Crystal record: Ag4Bi (C2/m)

This crystal was modelled from Ag4Sn (C2/m) by replacing Sn by Bi.

How was it computed?
The geometry is from r2SCAN (our DFT code, 500 eV cutoff) under symmetry constraints. Values from the hybrid HSE06 (our DFT code), PBEsol (our DFT code) and the machine-learned potential PET-MAD-S 1.6 follow a separate relaxation.

Computing times, on virtual CPUs of a shared AMD EPYC server
Method | k-points | One run
r2SCAN (our DFT code) | 10×10×8 | 98 s on 1 CPU
r2SCAN (VASP) | 10×10×8 | not given
PBEsol (our DFT code) | 10×10×8 | 59 s on 1 CPU
r2SCAN+SOC (our DFT code) | 10×10×8 | 56 s on 4 CPUs
MS-PBEl (VASP) | 10×10×8 | not given
HSE06 (our DFT code) | 8×8×7 | 54 s on 6 CPUs
PET-MAD-S 1.6 | n/a | under 1 s on 1 CPU
One run is the wall time to compute the 5-atom cell from scratch, at fixed geometry with those k-points, plus any analysis of its bands, orbitals and charges, which differs between methods.

The relaxed crystal lies within 0.1 Å of the higher symmetry I4/m. In a test of crystals so near a higher symmetry, about one in twenty had stopped over 1 meV per atom short of its minimum. HSE06 tends to make a metal's bands too wide and its moments too large, so a GGA is often nearer to measurement. The density of states is a broadened average over interpolated bands, and can be 20% or more from the value at the Fermi level itself.

Where are the atoms?
The crystal is monoclinic (C2/m). Its primitive cell in fractional coordinates:
a, b, c = 5.33, 5.33, 6.879 Å; α, β, γ = 131.07°, 131.07°, 46.74°
Ag 0.1877 0.1877 0.5935
Ag 0.8123 0.8123 0.4065
Ag 0.4031 0.4031 0.213
Ag 0.5969 0.5969 0.787
Bi 0 0 0

What is known of its stability?
At 0 K, PBEsol finds no imaginary vibration at the zone centre. In r2SCAN it is unstable against its elements.

What does the calculation predict?
Property | r2SCAN | HSE06 | PBEsol | PET-MAD-S 1.6
Formation energy (eV/atom) | 0.084 | 0.027 | 0.056 | 0.080
Volume per atom (Å³) | 19.88 | 20.16 | 19.08 | 19.94
Bulk modulus (GPa) | 81 | 74 | 94 | 83
Density of states at E_F (states/eV per atom) | 0.26 | 0.23 | 0.26 | n/a
Shear modulus (GPa) | 15 | 15 | 19 | 13
Debye temperature from elasticity (K) | 149 | 148 | 167 | 137
Highest phonon at Γ (cm⁻¹) | n/a | 120 | 133 | 127

It has no band gap in r2SCAN. It has none in HSE06 either.